Orthorhombic Co2RuPtSi8 from first principles

Co2RuPtSi8 was modelled from CoNiSi4 (Pmmn; itself made from CoSi2 by substitution) by replacing 50% of the Ni by Ru in an ordered pattern, then replacing Ni by Pt.

PBE: plane-wave DFT, gave the structure
r2SCAN: meta-GGA DFT, relaxed for itself

Computing times, on virtual CPUs of a shared Intel Xeon (Granite Rapids) server
Method | k-points | One run
PBE | 8×6×4 | 2.3 min on 1 CPU
r2SCAN | 8×6×4 | 1.7 min on 1 CPU
One run is the wall time to compute the 12-atom cell from scratch, at fixed geometry with those k-points, plus any analysis of its bands, orbitals and charges, which differs between methods.

A machine-learned potential finds that this structure, once disturbed, distorts and gains at least 12 meV per atom. The density of states is a broadened average over interpolated bands, and can be 20% or more from the value at the Fermi level itself. The properties listed below are for a state with no moment on Co.

Formation energy (eV/atom): PBE gives −0.412, r2SCAN gives −0.391
Volume per atom (Å³): PBE gives 14.25, r2SCAN gives 13.86
Density of states within 0.4 eV of E_F (states/eV per atom): PBE gives 0.40, r2SCAN gives 0.35

It has no band gap in PBE. The machine-learned potential MACE-MPA-0 has no result, as it relaxes the crystal to another structure.

The crystal is orthorhombic, Pmm2 (No. 25), with a = 3.835 Å, b = 5.678 Å, c = 7.852 Å. Its sites are Si 2g (0, 0.265, 0.390), 2g (0, 0.233, 0.856), 2h (1/2, 0.239, 0.617), 2h (1/2, 0.277, 0.135); Co 1a (0, 0, 0.615), 1d (1/2, 1/2, 0.382); Ru 1d (1/2, 1/2, 0.870); Pt 1a (0, 0, 0.135).